Relaxed structures: V2MoAl

In V2MoAl, a fraction x of the V atoms was replaced by Nb. Every composition used one cell of 8 atoms with 4 of these sites, and the atoms and the lattice relaxed.

V2MoAl (Ama2), relaxed in PBEsol (Quantum ESPRESSO):
{"group": "Ama2", "cell": {"a": 4.818, "b": 6.705, "c": 6.875}, "sites": [["Al", "4b", 0.25, 0.2437, 0.7436], ["Mo", "4b", 0.25, 0.1297, 0.3681], ["V", "4a", 0, 0, 0.9987], ["V", "4b", 0.25, 0.3647, 0.1132]]}

V2MoAl (Ama2), relaxed in BEEF-vdW (VASP):
{"group": "Ama2", "cell": {"a": 4.874, "b": 6.787, "c": 6.959}, "sites": [["Al", "4b", 0.25, 0.2439, 0.7437], ["Mo", "4b", 0.25, 0.1298, 0.3685], ["V", "4a", 0, 0, 0.9984], ["V", "4b", 0.25, 0.3649, 0.1131]]}

NbV3Mo2Al2 (C2), relaxed in PBEsol (Quantum ESPRESSO):
{"group": "C2", "cell": {"a": 6.888, "b": 6.915, "c": 4.858, "beta": 90.69}, "sites": [["Al", "4c", 0.2453, 0.2568, 0.7417], ["Mo", "4c", 0.1238, 0.6307, 0.7525], ["Nb", "2a", 0, 0.0099, 0], ["V", "2b", 0, 0.9946, 0.5], ["V", "4c", 0.1296, 0.3866, 0.248]]}

NbV3Mo2Al2 (C2), relaxed in BEEF-vdW (VASP):
{"group": "C2", "cell": {"a": 6.962, "b": 6.993, "c": 4.928, "beta": 90.71}, "sites": [["Al", "4c", 0.2456, 0.2568, 0.7414], ["Mo", "4c", 0.1248, 0.6311, 0.7528], ["Nb", "2a", 0, 0.0104, 0], ["V", "2b", 0, 0.9945, 0.5], ["V", "4c", 0.1305, 0.386, 0.2476]]}

NbVMoAl (Ama2), relaxed in PBEsol (Quantum ESPRESSO):
{"group": "Ama2", "cell": {"a": 4.923, "b": 6.944, "c": 7.088}, "sites": [["Al", "4b", 0.25, 0.2544, 0.7431], ["Mo", "4b", 0.25, 0.1295, 0.3708], ["Nb", "4b", 0.25, 0.3694, 0.1161], ["V", "4a", 0, 0, 0.9936]]}

NbVMoAl (Ama2), relaxed in BEEF-vdW (VASP):
{"group": "Ama2", "cell": {"a": 4.982, "b": 7.02, "c": 7.181}, "sites": [["Al", "4b", 0.25, 0.2547, 0.7431], ["Mo", "4b", 0.25, 0.1305, 0.3714], ["Nb", "4b", 0.25, 0.3689, 0.1158], ["V", "4a", 0, 0, 0.9933]]}

Nb3VMo2Al2 (C2), relaxed in PBEsol (Quantum ESPRESSO):
{"group": "C2", "cell": {"a": 7.084, "b": 7.12, "c": 4.971, "beta": 90.22}, "sites": [["Al", "4c", 0.2471, 0.7566, 0.2535], ["Mo", "4c", 0.125, 0.6315, 0.7528], ["Nb", "2a", 0, 0.0105, 0], ["Nb", "4c", 0.1277, 0.3842, 0.2523], ["V", "2b", 0, 0.9975, 0.5]]}

Nb3VMo2Al2 (C2), relaxed in BEEF-vdW (VASP):
{"group": "C2", "cell": {"a": 7.164, "b": 7.209, "c": 5.033, "beta": 90.26}, "sites": [["Al", "4c", 0.2471, 0.7566, 0.2532], ["Mo", "4c", 0.1258, 0.6312, 0.7528], ["Nb", "2a", 0, 0.011, 0], ["Nb", "4c", 0.1282, 0.3844, 0.2525], ["V", "2b", 0, 0.9974, 0.5]]}

Nb2MoAl (Ama2), relaxed in PBEsol (Quantum ESPRESSO):
{"group": "Ama2", "cell": {"a": 5.07, "b": 7.141, "c": 7.17}, "sites": [["Al", "4b", 0.25, 0.2519, 0.7436], ["Mo", "4b", 0.25, 0.1249, 0.3688], ["Nb", "4a", 0, 0, 0.9953], ["Nb", "4b", 0.25, 0.3733, 0.1158]]}

Nb2MoAl (Ama2), relaxed in BEEF-vdW (VASP):
{"group": "Ama2", "cell": {"a": 5.132, "b": 7.224, "c": 7.256}, "sites": [["Al", "4b", 0.25, 0.252, 0.7437], ["Mo", "4b", 0.25, 0.1258, 0.369], ["Nb", "4a", 0, 0, 0.995], ["Nb", "4b", 0.25, 0.3729, 0.1159]]}
